Relaxed structures: TbRh2Ge2

Films of TbRh2Ge2 with (100) faces were cut to different thicknesses. Each has the bulk's composition, and bare surfaces. The in-plane lattice was held at the bulk's, and all atoms relaxed.

TbRh2Ge2 (I4/mmm), spin-polarized, relaxed in PBEsol:
{"group": "I4/mmm", "cell": {"a": 4.085, "c": 10.265}, "sites": [["Ge", "4e", 0, 0, 0.3783], ["Rh", "4d", 0, 0.5, 0.25], ["Tb", "2a", 0, 0, 0]]}

TbRh2Ge2 (I4/mmm), spin-polarized, relaxed in r2SCAN:
{"group": "I4/mmm", "cell": {"a": 4.117, "c": 10.313}, "sites": [["Ge", "4e", 0, 0, 0.3775], ["Rh", "4d", 0, 0.5, 0.25], ["Tb", "2a", 0, 0, 0]]}

The (100) surface of TbRh2Ge2 (I4/mmm), 6.1 Å film, spin-polarized, relaxed in PBEsol:
15
Lattice="10.2649 0 0 0 4.0851 0 0 0 17.0852" pbc="T T F"
Ge 1.303 2.043 6.377
Ge 8.962 2.043 6.377
Rh 2.523 0 6.601
Rh 7.742 0 6.601
Tb 5.132 2.043 6.602
Tb 0 0 8.543
Ge 3.876 0 8.543
Ge 6.388 0 8.543
Rh 2.572 2.043 8.543
Rh 7.693 2.043 8.543
Rh 2.523 0 10.484
Rh 7.742 0 10.484
Tb 5.132 2.043 10.483
Ge 1.303 2.043 10.708
Ge 8.962 2.043 10.708

The (100) surface of TbRh2Ge2 (I4/mmm), 8.2 Å film, spin-polarized, relaxed in PBEsol:
20
Lattice="10.2649 0 0 0 4.0851 0 0 0 19.1278" pbc="T T F"
Ge 1.347 2.043 6.332
Ge 8.918 2.043 6.332
Rh 2.563 0 6.616
Rh 7.702 0 6.616
Tb 5.132 2.043 6.685
Tb 0 0 8.318
Rh 2.586 2.043 8.521
Rh 7.679 2.043 8.521
Ge 3.886 0 8.617
Ge 6.379 0 8.617
Ge 1.247 2.043 10.51
Ge 9.018 2.043 10.51
Rh 2.547 0 10.606
Rh 7.718 0 10.606
Tb 5.132 2.043 10.809
Tb 0 0 12.443
Rh 2.57 2.043 12.512
Rh 7.695 2.043 12.512
Ge 3.785 0 12.796
Ge 6.48 0 12.796
